Relaxed structures: AgSn2

In AgSn2, every Ag atom was replaced by Cu, Pd or Au. Each began in the structure of AgSn2, and the atoms and the lattice relaxed within its symmetry.

AgSn2 (I4/mcm), relaxed in PBEsol (our DFT code):
{"group": "I4/mcm", "cell": {"a": 6.977, "c": 5.659}, "sites": [["Ag", "4a", 0, 0, 0.25], ["Sn", "8h", 0.1555, 0.3445, 0]]}

AgSn2 (I4/mcm), relaxed in LDA (VASP):
{"group": "I4/mcm", "cell": {"a": 6.911, "c": 5.616}, "sites": [["Ag", "4a", 0, 0, 0.25], ["Sn", "8h", 0.1558, 0.3442, 0]]}

AgSn2 (I4/mcm), relaxed in MS1 (VASP):
{"group": "I4/mcm", "cell": {"a": 6.994, "c": 5.668}, "sites": [["Ag", "4a", 0, 0, 0.25], ["Sn", "8h", 0.1551, 0.3449, 0]]}

AgSn2 (I4/mcm), relaxed in r2SCAN (our DFT code):
{"group": "I4/mcm", "cell": {"a": 7.052, "c": 5.72}, "sites": [["Ag", "4a", 0, 0, 0.25], ["Sn", "8h", 0.155, 0.345, 0]]}

AgSn2 (I4/mcm), relaxed in HSE12 (our DFT code):
{"group": "I4/mcm", "cell": {"a": 6.953, "c": 5.899}, "sites": [["Ag", "4a", 0, 0, 0.25], ["Sn", "8h", 0.1578, 0.3422, 0.5]]}

AgSn2 (I4/mcm), relaxed in HSE06 (our DFT code):
{"group": "I4/mcm", "cell": {"a": 6.957, "c": 5.906}, "sites": [["Ag", "4a", 0, 0, 0.25], ["Sn", "8h", 0.1579, 0.3421, 0.5]]}

CuSn2 (I4/mcm), relaxed in PBEsol (our DFT code):
{"group": "I4/mcm", "cell": {"a": 6.683, "c": 5.456}, "sites": [["Cu", "4a", 0, 0, 0.25], ["Sn", "8h", 0.1624, 0.3376, 0]]}

CuSn2 (I4/mcm), relaxed in MS1 (VASP):
{"group": "I4/mcm", "cell": {"a": 6.681, "c": 5.455}, "sites": [["Cu", "4a", 0, 0, 0.25], ["Sn", "8h", 0.1623, 0.3377, 0]]}

CuSn2 (I4/mcm), relaxed in r2SCAN (our DFT code):
{"group": "I4/mcm", "cell": {"a": 6.724, "c": 5.516}, "sites": [["Cu", "4a", 0, 0, 0.25], ["Sn", "8h", 0.1631, 0.3369, 0.5]]}

CuSn2 (I4/mcm), relaxed in HSE06 (our DFT code):
{"group": "I4/mcm", "cell": {"a": 6.732, "c": 5.58}, "sites": [["Cu", "4a", 0, 0, 0.25], ["Sn", "8h", 0.1649, 0.3351, 0.5]]}

PdSn2 (I4/mcm), relaxed in PBEsol (our DFT code):
{"group": "I4/mcm", "cell": {"a": 6.558, "c": 5.746}, "sites": [["Pd", "4a", 0, 0, 0.25], ["Sn", "8h", 0.1617, 0.3383, 0.5]]}

PdSn2 (I4/mcm), relaxed in MS1 (VASP):
{"group": "I4/mcm", "cell": {"a": 6.554, "c": 5.75}, "sites": [["Pd", "4a", 0, 0, 0.25], ["Sn", "8h", 0.1618, 0.3382, 0.5]]}

PdSn2 (I4/mcm), relaxed in r2SCAN (our DFT code):
{"group": "I4/mcm", "cell": {"a": 6.591, "c": 5.821}, "sites": [["Pd", "4a", 0, 0, 0.25], ["Sn", "8h", 0.1624, 0.3376, 0.5]]}

PdSn2 (I4/mcm), relaxed in HSE06 (our DFT code):
{"group": "I4/mcm", "cell": {"a": 6.615, "c": 5.733}, "sites": [["Pd", "4a", 0, 0, 0.25], ["Sn", "8h", 0.1616, 0.3384, 0.5]]}

AuSn2 (I4/mcm), unstable to distortion according to a learned potential, relaxed in PBEsol (our DFT code):
{"group": "I4/mcm", "cell": {"a": 6.96, "c": 5.748}, "sites": [["Au", "4a", 0, 0, 0.25], ["Sn", "8h", 0.1574, 0.3426, 0.5]]}

AuSn2 (I4/mcm), unstable to distortion according to a learned potential, relaxed in LDA (VASP):
{"group": "I4/mcm", "cell": {"a": 6.896, "c": 5.723}, "sites": [["Au", "4a", 0, 0, 0.25], ["Sn", "8h", 0.1573, 0.3427, 0.5]]}

AuSn2 (I4/mcm), unstable to distortion according to a learned potential, relaxed in MS1 (VASP):
{"group": "I4/mcm", "cell": {"a": 6.972, "c": 5.706}, "sites": [["Au", "4a", 0, 0, 0.25], ["Sn", "8h", 0.1572, 0.3428, 0.5]]}

AuSn2 (I4/mcm), unstable to distortion according to a learned potential, relaxed in HSE12 (our DFT code):
{"group": "I4/mcm", "cell": {"a": 6.834, "c": 6.08}, "sites": [["Au", "4a", 0, 0, 0.25], ["Sn", "8h", 0.1588, 0.3412, 0.5]]}

AuSn2 (I4/mcm), unstable to distortion according to a learned potential, relaxed in HSE06 (our DFT code) (doubtful: it relaxed to a cell whose proportions differ from the given one's by over 8%):
{"group": "I4/mcm", "cell": {"a": 6.833, "c": 6.103}, "sites": [["Au", "4a", 0, 0, 0.25], ["Sn", "8h", 0.1591, 0.3409, 0.5]]}

CuSn2 (I4/mcm), held on the lattice of AgSn2, relaxed in PBEsol (our DFT code):
{"group": "I4/mcm", "cell": {"a": 6.977, "c": 5.659}, "sites": [["Cu", "4a", 0, 0, 0.25], ["Sn", "8h", 0.1656, 0.3344, 0]]}

CuSn2 (I4/mcm), held on the lattice of AgSn2, relaxed in MS1 (VASP):
{"group": "I4/mcm", "cell": {"a": 6.994, "c": 5.668}, "sites": [["Cu", "4a", 0, 0, 0.25], ["Sn", "8h", 0.166, 0.334, 0]]}

CuSn2 (I4/mcm), held on the lattice of AgSn2, relaxed in r2SCAN (our DFT code):
{"group": "I4/mcm", "cell": {"a": 7.052, "c": 5.72}, "sites": [["Cu", "4a", 0, 0, 0.25], ["Sn", "8h", 0.1674, 0.3326, 0]]}

CuSn2 (I4/mcm), held on the lattice of AgSn2, relaxed in HSE06 (our DFT code):
{"group": "I4/mcm", "cell": {"a": 6.957, "c": 5.907}, "sites": [["Cu", "4a", 0, 0, 0.25], ["Sn", "8h", 0.1679, 0.3321, 0.5]]}
